Relaxed structures: Ti4SiC2S

In Ti4SiC2S, every Ti atom was replaced by V, Zr or Hf. Each began in the structure of Ti4SiC2S, and the atoms and the lattice relaxed within its symmetry.

Ti4SiC2S (P-6m2), relaxed in BEEF-vdW (VASP):
{"group": "P-6m2", "cell": {"a": 3.131, "c": 12.019}, "sites": [["C", "2i", "2/3", "1/3", 0.2615], ["S", "1d", "1/3", "2/3", 0.5], ["Si", "1a", 0, 0, 0], ["Ti", "2g", 0, 0, 0.3577], ["Ti", "2h", "1/3", "2/3", 0.1664]]}

Ti4SiC2S (P-6m2), relaxed in AM05 (Quantum ESPRESSO):
{"group": "P-6m2", "cell": {"a": 3.088, "c": 11.938}, "sites": [["C", "2i", "2/3", "1/3", 0.2622], ["S", "1d", "1/3", "2/3", 0.5], ["Si", "1a", 0, 0, 0], ["Ti", "2g", 0, 0, 0.3589], ["Ti", "2h", "1/3", "2/3", 0.1675]]}

Ti4SiC2S (P-6m2), relaxed in rSCAN (GPAW):
{"group": "P-6m2", "cell": {"a": 3.125, "c": 11.972}, "sites": [["C", "2i", "2/3", "1/3", 0.2618], ["S", "1d", "1/3", "2/3", 0.5], ["Si", "1a", 0, 0, 0], ["Ti", "2g", 0, 0, 0.3578], ["Ti", "2h", "1/3", "2/3", 0.1668]]}

V4SiC2S (P-6m2), relaxed in PBEsol (our DFT code):
{"group": "P-6m2", "cell": {"a": 3.0, "c": 11.254}, "sites": [["C", "2i", "2/3", "1/3", 0.2579], ["S", "1d", "1/3", "2/3", 0.5], ["Si", "1a", 0, 0, 0], ["V", "2g", 0, 0, 0.3543], ["V", "2h", "1/3", "2/3", 0.1656]]}

V4SiC2S (P-6m2), relaxed in rSCAN (GPAW):
{"group": "P-6m2", "cell": {"a": 3.043, "c": 11.224}, "sites": [["C", "2i", "2/3", "1/3", 0.2571], ["S", "1d", "1/3", "2/3", 0.5], ["Si", "1a", 0, 0, 0], ["V", "2g", 0, 0, 0.3524], ["V", "2h", "1/3", "2/3", 0.1641]]}

V4SiC2S (P-6m2), relaxed in HSE06 (our DFT code):
{"group": "P-6m2", "cell": {"a": 3.027, "c": 11.008}, "sites": [["C", "2i", "2/3", "1/3", 0.2559], ["S", "1d", "1/3", "2/3", 0.5], ["Si", "1a", 0, 0, 0], ["V", "2g", 0, 0, 0.3523], ["V", "2h", "1/3", "2/3", 0.163]]}

Zr4SiC2S (P-6m2), relaxed in PBEsol (our DFT code):
{"group": "P-6m2", "cell": {"a": 3.335, "c": 12.813}, "sites": [["C", "2i", "2/3", "1/3", 0.2606], ["S", "1d", "1/3", "2/3", 0.5], ["Si", "1a", 0, 0, 0], ["Zr", "2g", 0, 0, 0.3589], ["Zr", "2h", "1/3", "2/3", 0.163]]}

Zr4SiC2S (P-6m2), relaxed in rSCAN (GPAW):
{"group": "P-6m2", "cell": {"a": 3.368, "c": 12.842}, "sites": [["C", "2i", "2/3", "1/3", 0.2607], ["S", "1d", "1/3", "2/3", 0.5], ["Si", "1a", 0, 0, 0], ["Zr", "2g", 0, 0, 0.3577], ["Zr", "2h", "1/3", "2/3", 0.1624]]}

Zr4SiC2S (P-6m2), relaxed in HSE06 (our DFT code):
{"group": "P-6m2", "cell": {"a": 3.354, "c": 12.845}, "sites": [["C", "2i", "2/3", "1/3", 0.2608], ["S", "1d", "1/3", "2/3", 0.5], ["Si", "1a", 0, 0, 0], ["Zr", "2g", 0, 0, 0.3579], ["Zr", "2h", "1/3", "2/3", 0.1629]]}

Hf4SiC2S (P-6m2), relaxed in PBEsol (our DFT code):
{"group": "P-6m2", "cell": {"a": 3.292, "c": 12.639}, "sites": [["C", "2i", "2/3", "1/3", 0.2605], ["Hf", "2g", 0, 0, 0.358], ["Hf", "2h", "1/3", "2/3", 0.1626], ["S", "1d", "1/3", "2/3", 0.5], ["Si", "1a", 0, 0, 0]]}

Hf4SiC2S (P-6m2), relaxed in BEEF-vdW (VASP):
{"group": "P-6m2", "cell": {"a": 3.327, "c": 12.738}, "sites": [["C", "2i", "2/3", "1/3", 0.2603], ["Hf", "2g", 0, 0, 0.3566], ["Hf", "2h", "1/3", "2/3", 0.1619], ["S", "1d", "1/3", "2/3", 0.5], ["Si", "1a", 0, 0, 0]]}

Hf4SiC2S (P-6m2), relaxed in AM05 (Quantum ESPRESSO):
{"group": "P-6m2", "cell": {"a": 3.291, "c": 12.663}, "sites": [["C", "2i", "2/3", "1/3", 0.2607], ["Hf", "2g", 0, 0, 0.358], ["Hf", "2h", "1/3", "2/3", 0.1628], ["S", "1d", "1/3", "2/3", 0.5], ["Si", "1a", 0, 0, 0]]}

Hf4SiC2S (P-6m2), relaxed in rSCAN (GPAW):
{"group": "P-6m2", "cell": {"a": 3.327, "c": 12.671}, "sites": [["C", "2i", "2/3", "1/3", 0.2606], ["Hf", "2g", 0, 0, 0.3568], ["Hf", "2h", "1/3", "2/3", 0.162], ["S", "1d", "1/3", "2/3", 0.5], ["Si", "1a", 0, 0, 0]]}

Hf4SiC2S (P-6m2), relaxed in HSE06 (our DFT code):
{"group": "P-6m2", "cell": {"a": 3.32, "c": 12.702}, "sites": [["C", "2i", "2/3", "1/3", 0.2608], ["Hf", "2g", 0, 0, 0.357], ["Hf", "2h", "1/3", "2/3", 0.1626], ["S", "1d", "1/3", "2/3", 0.5], ["Si", "1a", 0, 0, 0]]}

V4SiC2S (P-6m2), held on the lattice of Ti4SiC2S, relaxed in r2SCAN (our DFT code):
{"group": "P-6m2", "cell": {"a": 3.128, "c": 11.986}, "sites": [["C", "2i", "2/3", "1/3", 0.2617], ["S", "1d", "1/3", "2/3", 0.5], ["Si", "1a", 0, 0, 0], ["V", "2g", 0, 0, 0.3512], ["V", "2h", "1/3", "2/3", 0.1749]]}

V4SiC2S (P-6m2), held on the lattice of Ti4SiC2S, relaxed in PBEsol (our DFT code):
{"group": "P-6m2", "cell": {"a": 3.094, "c": 11.932}, "sites": [["C", "2i", "2/3", "1/3", 0.2621], ["S", "1d", "1/3", "2/3", 0.5], ["Si", "1a", 0, 0, 0], ["V", "2g", 0, 0, 0.3529], ["V", "2h", "1/3", "2/3", 0.175]]}

V4SiC2S (P-6m2), held on the lattice of Ti4SiC2S, relaxed in rSCAN (GPAW):
{"group": "P-6m2", "cell": {"a": 3.125, "c": 11.972}, "sites": [["C", "2i", "2/3", "1/3", 0.2613], ["S", "1d", "1/3", "2/3", 0.5], ["Si", "1a", 0, 0, 0], ["V", "2g", 0, 0, 0.351], ["V", "2h", "1/3", "2/3", 0.174]]}

V4SiC2S (P-6m2), held on the lattice of Ti4SiC2S, relaxed in HSE06 (our DFT code):
{"group": "P-6m2", "cell": {"a": 3.104, "c": 11.938}, "sites": [["C", "2i", "2/3", "1/3", 0.2622], ["S", "1d", "1/3", "2/3", 0.5], ["Si", "1a", 0, 0, 0], ["V", "2g", 0, 0, 0.3505], ["V", "2h", "1/3", "2/3", 0.1775]]}
